Relaxed structures: WTiMoS6

In WTiMoS6, every W atom was replaced by V or Nb. Each began in the structure of WTiMoS6, and the atoms and the lattice relaxed within its symmetry.

WTiMoS6 (P3m1), relaxed in rVV10:
{"group": "P3m1", "cell": {"a": 3.263, "c": 18.319}, "sites": [["Mo", "1c", "2/3", "1/3", 0.3329], ["S", "1a", 0, 0, 0.5813], ["S", "1a", 0, 0, 0.7522], ["S", "1b", "1/3", "2/3", 0.2476], ["S", "1b", "1/3", "2/3", 0.4179], ["S", "1c", "2/3", "1/3", 0.085], ["S", "1c", "2/3", "1/3", 0.9171], ["Ti", "1a", 0, 0, 0.0013], ["W", "1b", "1/3", "2/3", 0.6668]]}

WTiMoS6 (P3m1), relaxed in r2SCAN+rVV10:
{"group": "P3m1", "cell": {"a": 3.221, "c": 18.384}, "sites": [["Mo", "1c", "2/3", "1/3", 0.333], ["S", "1a", 0, 0, 0.5824], ["S", "1a", 0, 0, 0.7503], ["S", "1b", "1/3", "2/3", 0.2492], ["S", "1b", "1/3", "2/3", 0.4166], ["S", "1c", "2/3", "1/3", 0.0842], ["S", "1c", "2/3", "1/3", 0.9185], ["Ti", "1a", 0, 0, 0.0015], ["W", "1b", "1/3", "2/3", 0.6663]]}

WTiMoS6 (P3m1), relaxed in HSE06+D3(BJ):
{"group": "P3m1", "cell": {"a": 3.166, "c": 17.595}, "sites": [["Mo", "1c", "2/3", "1/3", 0.3331], ["S", "1a", 0, 0, 0.5782], ["S", "1a", 0, 0, 0.7536], ["S", "1b", "1/3", "2/3", 0.246], ["S", "1b", "1/3", "2/3", 0.4199], ["S", "1c", "2/3", "1/3", 0.0878], ["S", "1c", "2/3", "1/3", 0.9157], ["Ti", "1a", 0, 0, 0.002], ["W", "1b", "1/3", "2/3", 0.6659]]}

VTiMoS6 (P3m1), spin-polarized, relaxed in rVV10:
{"group": "P3m1", "cell": {"a": 3.266, "c": 18.106}, "sites": [["Mo", "1c", "2/3", "1/3", 0.3347], ["S", "1a", 0, 0, 0.5847], ["S", "1a", 0, 0, 0.7483], ["S", "1b", "1/3", "2/3", 0.2486], ["S", "1b", "1/3", "2/3", 0.4206], ["S", "1c", "2/3", "1/3", 0.0843], ["S", "1c", "2/3", "1/3", 0.9145], ["Ti", "1a", 0, 0, 0.9995], ["V", "1b", "1/3", "2/3", 0.6668]]}

VTiMoS6 (P3m1), spin-polarized, relaxed in r2SCAN+rVV10:
{"group": "P3m1", "cell": {"a": 3.227, "c": 18.212}, "sites": [["Mo", "1c", "2/3", "1/3", 0.3342], ["S", "1a", 0, 0, 0.5859], ["S", "1a", 0, 0, 0.7471], ["S", "1b", "1/3", "2/3", 0.2498], ["S", "1b", "1/3", "2/3", 0.4185], ["S", "1c", "2/3", "1/3", 0.0835], ["S", "1c", "2/3", "1/3", 0.9163], ["Ti", "1a", 0, 0, 0], ["V", "1b", "1/3", "2/3", 0.6666]]}

VTiMoS6 (P3m1), spin-polarized, relaxed in HSE06+D3(BJ):
{"group": "P3m1", "cell": {"a": 3.167, "c": 17.461}, "sites": [["Mo", "1c", "2/3", "1/3", 0.3339], ["S", "1a", 0, 0, 0.5831], ["S", "1a", 0, 0, 0.75], ["S", "1b", "1/3", "2/3", 0.2462], ["S", "1b", "1/3", "2/3", 0.4215], ["S", "1c", "2/3", "1/3", 0.0868], ["S", "1c", "2/3", "1/3", 0.9134], ["Ti", "1a", 0, 0, 0.0003], ["V", "1b", "1/3", "2/3", 0.6668]]}

NbTiMoS6 (P3m1), relaxed in r2SCAN+rVV10:
{"group": "P3m1", "cell": {"a": 3.281, "c": 18.209}, "sites": [["Mo", "1c", "2/3", "1/3", 0.3329], ["Nb", "1b", "1/3", "2/3", 0.6666], ["S", "1a", 0, 0, 0.58], ["S", "1a", 0, 0, 0.7527], ["S", "1b", "1/3", "2/3", 0.2494], ["S", "1b", "1/3", "2/3", 0.4163], ["S", "1c", "2/3", "1/3", 0.0842], ["S", "1c", "2/3", "1/3", 0.9185], ["Ti", "1a", 0, 0, 0.0014]]}

NbTiMoS6 (P3m1), relaxed in HSE06+D3(BJ):
{"group": "P3m1", "cell": {"a": 3.222, "c": 17.426}, "sites": [["Mo", "1c", "2/3", "1/3", 0.333], ["Nb", "1b", "1/3", "2/3", 0.6666], ["S", "1a", 0, 0, 0.5765], ["S", "1a", 0, 0, 0.7563], ["S", "1b", "1/3", "2/3", 0.2462], ["S", "1b", "1/3", "2/3", 0.4197], ["S", "1c", "2/3", "1/3", 0.0872], ["S", "1c", "2/3", "1/3", 0.9152], ["Ti", "1a", 0, 0, 0.0013]]}

VTiMoS6 (P3m1), held on the lattice of WTiMoS6, spin-polarized, relaxed in r2SCAN+D3(BJ):
{"group": "P3m1", "cell": {"a": 3.217, "c": 18.247}, "sites": [["Mo", "1c", "2/3", "1/3", 0.3341], ["S", "1a", 0, 0, 0.5863], ["S", "1a", 0, 0, 0.7471], ["S", "1b", "1/3", "2/3", 0.2498], ["S", "1b", "1/3", "2/3", 0.4183], ["S", "1c", "2/3", "1/3", 0.0833], ["S", "1c", "2/3", "1/3", 0.9164], ["Ti", "1a", 0, 0, 0.9999], ["V", "1b", "1/3", "2/3", 0.6668]]}

VTiMoS6 (P3m1), held on the lattice of WTiMoS6, spin-polarized, relaxed in rVV10:
{"group": "P3m1", "cell": {"a": 3.263, "c": 18.319}, "sites": [["Mo", "1c", "2/3", "1/3", 0.3346], ["S", "1a", 0, 0, 0.5854], ["S", "1a", 0, 0, 0.7474], ["S", "1b", "1/3", "2/3", 0.2494], ["S", "1b", "1/3", "2/3", 0.4197], ["S", "1c", "2/3", "1/3", 0.0836], ["S", "1c", "2/3", "1/3", 0.9155], ["Ti", "1a", 0, 0, 0.9996], ["V", "1b", "1/3", "2/3", 0.6666]]}

VTiMoS6 (P3m1), held on the lattice of WTiMoS6, spin-polarized, relaxed in r2SCAN+rVV10:
{"group": "P3m1", "cell": {"a": 3.221, "c": 18.384}, "sites": [["Mo", "1c", "2/3", "1/3", 0.3341], ["S", "1a", 0, 0, 0.5866], ["S", "1a", 0, 0, 0.7465], ["S", "1b", "1/3", "2/3", 0.2503], ["S", "1b", "1/3", "2/3", 0.4177], ["S", "1c", "2/3", "1/3", 0.0829], ["S", "1c", "2/3", "1/3", 0.9171], ["Ti", "1a", 0, 0, 0.0001], ["V", "1b", "1/3", "2/3", 0.6667]]}

VTiMoS6 (P3m1), held on the lattice of WTiMoS6, spin-polarized, relaxed in HSE06+D3(BJ):
{"group": "P3m1", "cell": {"a": 3.166, "c": 17.595}, "sites": [["Mo", "1c", "2/3", "1/3", 0.3336], ["S", "1a", 0, 0, 0.5838], ["S", "1a", 0, 0, 0.7496], ["S", "1b", "1/3", "2/3", 0.2465], ["S", "1b", "1/3", "2/3", 0.4207], ["S", "1c", "2/3", "1/3", 0.0864], ["S", "1c", "2/3", "1/3", 0.9141], ["Ti", "1a", 0, 0, 0.0005], ["V", "1b", "1/3", "2/3", 0.6668]]}
